Relaxed structures: AuCu5

One point defect at a time was put into AuCu5: Cu vacancy (next to 3 Au and 9 Cu); Cu vacancy (next to 2 Au and 10 Cu). The perfect cell has 36 atoms. Its lattice was held, and the atoms relaxed.

AuCu5 (P-62m), relaxed in r2SCAN+D3(BJ):
{"group": "P-62m", "cell": {"a": 4.49, "c": 4.219}, "sites": [["Au", "1a", 0, 0, 0], ["Cu", "2c", "1/3", "2/3", 0], ["Cu", "3g", 0, 0.3489, 0.5]]}

A neutral Cu vacancy (next to 3 Au and 9 Cu) in AuCu5 (P-62m), 36-atom cell, relaxed in r2SCAN:
{"group": "P-6", "cell": {"a": 7.836, "c": 8.502}, "sites": [["Au", "3j", 0.0001, 0.6851, 0], ["Au", "3k", 0, 0.6682, 0.5], ["Cu", "1b", 0, 0, 0.5], ["Cu", "1c", "1/3", "2/3", 0], ["Cu", "1d", "1/3", "2/3", 0.5], ["Cu", "1e", "2/3", "1/3", 0], ["Cu", "1f", "2/3", "1/3", 0.5], ["Cu", "3j", 0.3432, 0.0001, 0], ["Cu", "3k", 0.0001, 0.3357, 0.5], ["Cu", "6l", 0.2169, 0.0957, 0.2495], ["Cu", "6l", 0.2183, 0.4495, 0.249], ["Cu", "6l", 0.5547, 0.1152, 0.248]]}

A neutral Cu vacancy (next to 3 Au and 9 Cu) in AuCu5 (P-62m), 36-atom cell, relaxed in PBEsol:
{"group": "P-6", "cell": {"a": 7.791, "c": 8.469}, "sites": [["Au", "3j", 0.0004, 0.6856, 0], ["Au", "3k", 0.3317, 0.3317, 0.5], ["Cu", "1b", 0, 0, 0.5], ["Cu", "1c", "1/3", "2/3", 0], ["Cu", "1d", "1/3", "2/3", 0.5], ["Cu", "1e", "2/3", "1/3", 0], ["Cu", "1f", "2/3", "1/3", 0.5], ["Cu", "3j", 0.3438, 0.0002, 0], ["Cu", "3k", 0.0001, 0.3357, 0.5], ["Cu", "6l", 0.2173, 0.0963, 0.2493], ["Cu", "6l", 0.2187, 0.4491, 0.2491], ["Cu", "6l", 0.5553, 0.1147, 0.248]]}

A neutral Cu vacancy (next to 3 Au and 9 Cu) in AuCu5 (P-62m), 36-atom cell, relaxed in r2SCAN+D3(BJ):
{"group": "P-6", "cell": {"a": 7.778, "c": 8.438}, "sites": [["Au", "3j", 0.0004, 0.6873, 0], ["Au", "3k", 0.3315, 0.3314, 0.5], ["Cu", "1b", 0, 0, 0.5], ["Cu", "1c", "1/3", "2/3", 0], ["Cu", "1d", "1/3", "2/3", 0.5], ["Cu", "1e", "2/3", "1/3", 0], ["Cu", "1f", "2/3", "1/3", 0.5], ["Cu", "3j", 0.3446, 0.0001, 0], ["Cu", "3k", 0.0001, 0.336, 0.5], ["Cu", "6l", 0.2165, 0.0946, 0.2492], ["Cu", "6l", 0.2185, 0.4498, 0.2491], ["Cu", "6l", 0.5552, 0.1151, 0.2479]]}

A neutral Cu vacancy (next to 2 Au and 10 Cu) in AuCu5 (P-62m), 36-atom cell, relaxed in r2SCAN:
{"group": "Amm2", "cell": {"a": 8.502, "b": 7.836, "c": 13.572}, "sites": [["Au", "4c", 0.2418, 0, 0.9969], ["Au", "4c", 0.2474, 0, 0.334], ["Au", "4c", 0.2479, 0, 0.6673], ["Cu", "2a", 0, 0, 0.2185], ["Cu", "2a", 0, 0, 0.5497], ["Cu", "2b", 0.5, 0, 0.2179], ["Cu", "2b", 0.5, 0, 0.551], ["Cu", "2b", 0.5, 0, 0.8844], ["Cu", "4d", 0, 0.1734, 0.7269], ["Cu", "4d", 0, 0.1752, 0.0603], ["Cu", "4d", 0, 0.1812, 0.3927], ["Cu", "4e", 0.5, 0.1711, 0.0566], ["Cu", "4e", 0.5, 0.173, 0.3912], ["Cu", "4e", 0.5, 0.174, 0.7233], ["Cu", "8f", 0.25, 0.1678, 0.5], ["Cu", "8f", 0.2503, 0.1657, 0.1661], ["Cu", "8f", 0.2505, 0.1672, 0.8329]]}

A neutral Cu vacancy (next to 2 Au and 10 Cu) in AuCu5 (P-62m), 36-atom cell, relaxed in PBEsol:
{"group": "Amm2", "cell": {"a": 8.469, "b": 7.791, "c": 13.495}, "sites": [["Au", "4c", 0.2416, 0, 0.997], ["Au", "4c", 0.2475, 0, 0.334], ["Au", "4c", 0.2484, 0, 0.667], ["Cu", "2a", 0, 0, 0.2191], ["Cu", "2a", 0, 0, 0.5503], ["Cu", "2b", 0.5, 0, 0.2183], ["Cu", "2b", 0.5, 0, 0.5512], ["Cu", "2b", 0.5, 0, 0.8849], ["Cu", "4d", 0, 0.172, 0.7269], ["Cu", "4d", 0, 0.1746, 0.0604], ["Cu", "4d", 0, 0.1806, 0.3926], ["Cu", "4e", 0.5, 0.1703, 0.0563], ["Cu", "4e", 0.5, 0.1725, 0.3908], ["Cu", "4e", 0.5, 0.1734, 0.7231], ["Cu", "8f", 0.2501, 0.1678, 0.5], ["Cu", "8f", 0.2502, 0.167, 0.8328], ["Cu", "8f", 0.2503, 0.1657, 0.1661]]}

A neutral Cu vacancy (next to 2 Au and 10 Cu) in AuCu5 (P-62m), 36-atom cell, relaxed in r2SCAN+D3(BJ):
{"group": "Amm2", "cell": {"a": 8.438, "b": 7.778, "c": 13.471}, "sites": [["Au", "4c", 0.2404, 0, 0.9966], ["Au", "4c", 0.2468, 0, 0.3342], ["Au", "4c", 0.248, 0, 0.667], ["Cu", "2a", 0, 0, 0.2187], ["Cu", "2a", 0, 0, 0.5492], ["Cu", "2b", 0.5, 0, 0.2181], ["Cu", "2b", 0.5, 0, 0.5508], ["Cu", "2b", 0.5, 0, 0.8845], ["Cu", "4d", 0, 0.1725, 0.7275], ["Cu", "4d", 0, 0.1758, 0.061], ["Cu", "4d", 0, 0.1836, 0.393], ["Cu", "4e", 0.5, 0.1704, 0.0564], ["Cu", "4e", 0.5, 0.1731, 0.3909], ["Cu", "4e", 0.5, 0.174, 0.7232], ["Cu", "8f", 0.2503, 0.1669, 0.8327], ["Cu", "8f", 0.2504, 0.168, 0.5], ["Cu", "8f", 0.2505, 0.1655, 0.1661]]}
